Trigonal RbAgF6 from first principles

RbAgF6 was derived from KAgF6 (R-3m) by replacing K by Rb.

Structure relaxed by PBEsol in the program GPAW. Relaxed separately: the hybrid HSE06 (VASP), the machine-learned potential PET-MAD-S 1.6 and r2SCAN (VASP).

Computing times, on virtual CPUs of a shared AMD EPYC server
Method | k-points | One run
PBEsol (GPAW) | 5×5×5 | 60 s on 2 CPUs
r2SCAN (VASP) | 5×5×5 | not given
LMBJ (VASP) | 5×5×5 | not given
PBEsol0 (VASP) | 3×3×3 | not given
HSE06 (VASP) | 3×3×3 | not given
PET-MAD-S 1.6 | n/a | under 1 s on 1 CPU
One run is the wall time to compute the 8-atom cell from scratch, at fixed geometry with those k-points, plus any analysis of its bands, orbitals and charges, which differs between methods. Semilocal runs correct the energies, forces and stresses of PBEsol0 (VASP) and HSE06 (VASP) for a coarse k-mesh, and a single run's time leaves them out.

The HSE06 k-mesh is coarse, which can put its gap about 0.05 eV off.

data_RbAgF6
_symmetry_space_group_name_H-M 'R-3m'
_symmetry_Int_Tables_number 166
_cell_length_a 7.781
_cell_length_b 7.781
_cell_length_c 7.496
_cell_angle_alpha 90
_cell_angle_beta 90
_cell_angle_gamma 120
loop_
_atom_site_label
_atom_site_fract_x
_atom_site_fract_y
_atom_site_fract_z
F1 0.2207 0.4414 0.0165
Rb1 0 0 0
Ag1 0 0 0.5

Ag has 6 F at 1.89 Å.

Property | PBEsol | HSE06 | PET-MAD-S 1.6 | r2SCAN
Band gap (eV) | 1.62 | 3.72 | n/a | 1.86
Formation energy (eV/atom) | −1.380 | −1.258 | −1.469 | −1.512
Volume per atom (Å³) | 16.38 | 17.17 | 16.03 | 15.98
Bulk modulus (GPa) | 16 | n/a | 23 | 21
Harmonic-mean hole mass (m_e) | 4.10 | n/a | n/a | 4.14
Shear modulus (GPa) | 6 | n/a | 10 | 7
Debye temperature from elasticity (K) | 163 | n/a | 208 | 172
Highest TO phonon at Γ (cm⁻¹) | 611 | n/a | 608 | 628

In PBEsol the gap is direct; the valence edge is mainly F p; the conduction edge is mainly F p and Ag d.

At 0 K, PBEsol finds it unstable, with imaginary vibration at the zone centre (down to 47i cm⁻¹).